Relaxed structures: In3GaN4

In In3GaN4, a fraction x of the In atoms was replaced by Al. Every composition used one cell of 16 atoms with 6 of these sites, and the atoms and the lattice relaxed.

AlIn2GaN4 (Cm), relaxed in PBEsol (VASP):
{"group": "Cm", "cell": {"a": 10.829, "b": 6.676, "c": 7.904, "beta": 132.89}, "sites": [["Al", "2a", 0.0872, 0.5, 0.6662], ["Al", "2a", 0.1616, 0.5, 0.331], ["Ga", "4b", 0.3327, 0.2541, 0.168], ["In", "2a", 0.0736, 0, 0.6605], ["In", "2a", 0.1716, 0, 0.3321], ["In", "4b", 0.4181, 0.246, 0.8383], ["N", "2a", 0.367, 0.5, 0.6393], ["N", "2a", 0.413, 0, 0.6655], ["N", "2a", 0.4654, 0.5, 0.3126], ["N", "2a", 0.4803, 0, 0.3346], ["N", "4b", 0.1588, 0.2725, 0.1822], ["N", "4b", 0.2205, 0.2659, 0.8407]]}

Al3In3Ga2N8 (Cm), relaxed in PBEsol (VASP):
{"group": "Cm", "cell": {"a": 10.718, "b": 6.563, "c": 7.797, "beta": 133.25}, "sites": [["Al", "2a", 0.0749, 0, 0.6638], ["Al", "2a", 0.085, 0.5, 0.6639], ["Al", "2a", 0.1689, 0.5, 0.3342], ["Ga", "4b", 0.3334, 0.2501, 0.1702], ["In", "2a", 0.1649, 0, 0.3337], ["In", "4b", 0.4145, 0.2477, 0.8327], ["N", "2a", 0.3876, 0.5, 0.641], ["N", "2a", 0.4126, 0, 0.6637], ["N", "2a", 0.4702, 0.5, 0.3412], ["N", "2a", 0.4866, 0, 0.3381], ["N", "4b", 0.157, 0.2693, 0.1801], ["N", "4b", 0.2097, 0.2473, 0.8272]]}
